Relaxed structures: Cd2VAsO7

The V and As atoms of Cd2VAsO7 were arranged in different patterns on the sites that they share. All patterns used one cell of 22 atoms with 4 of these sites, and the atoms and the lattice relaxed.

Cd2VAsO7 (C2/m), C2/m order with 0% unlike pairs, relaxed in LDA (Quantum ESPRESSO):
{"group": "C2/m", "cell": {"a": 10.774, "b": 8.928, "c": 6.892, "beta": 116.68}, "sites": [["As", "4i", 0.0471, 0, 0.2786], ["Cd", "8j", 0.2493, 0.1965, 0.7528], ["O", "2a", 0, 0, 0], ["O", "2d", 0, 0.5, 0.5], ["O", "4i", 0.1077, 0, 0.7129], ["O", "4i", 0.1093, 0.5, 0.2086], ["O", "8j", 0.1375, 0.3422, 0.8785], ["O", "8j", 0.1407, 0.1593, 0.3783], ["V", "4i", 0.0434, 0.5, 0.7761]]}
